YbBiSb (Amm2)

The starting structure is that of YbSb2 (Cmcm), with 1/2 of the Sb replaced by Bi in one ordered arrangement.

The geometry is from PBE (our DFT code, 420 eV cutoff) under symmetry constraints. Single-point runs followed with r2SCAN (our DFT code). Values from the machine-learned potential PET-OMat-S follow a separate relaxation.

Computing times, on virtual CPUs of a shared Intel Xeon (Granite Rapids) server
Method | k-points | One run
PBE (our DFT code) | 8×8×8 | 1.7 min on 4 CPUs
r2SCAN (our DFT code) | 8×8×8 | 5.2 min on 1 CPU
PET-OMat-S | n/a | under 1 s on 1 CPU
One run is the wall time to compute the 6-atom cell from scratch, at fixed geometry with those k-points, plus any analysis of its bands, orbitals and charges, which differs between methods.

The density of states is a broadened average over interpolated bands, and can be 20% or more from the value at the Fermi level itself. The orbitals' densities at the program's own Fermi level add up to more than the PBE density of states. Two such values in three are over 10% too low, and some by half.

Property | PBE | PET-OMat-S | r2SCAN
Formation energy (eV/atom) | −0.570 | −0.494 | n/a
Volume per atom (Å³) | 28.84 | 28.10 | n/a
Density of states at E_F (states/eV per atom) | 0.75 | n/a | 0.66

It has no band gap in PBE. In VASP, PBE gives a density of states at E_F of 0.34 states/eV per atom.

At 0 K, PET-OMat-S finds it unstable against strain.

The crystal is orthorhombic (Amm2). Its primitive cell in POSCAR format:
YbBiSb
1.0
4.5516 0 0
0 2.2811 8.3329
0 -2.2811 8.3329
Sb Yb Bi
2 2 2
Direct
0 0.5642 0.5642
0.5 0.7464 0.7464
0.5 0.1011 0.1011
0 0.9012 0.9012
0.5 0.4324 0.4324
0 0.2546 0.2546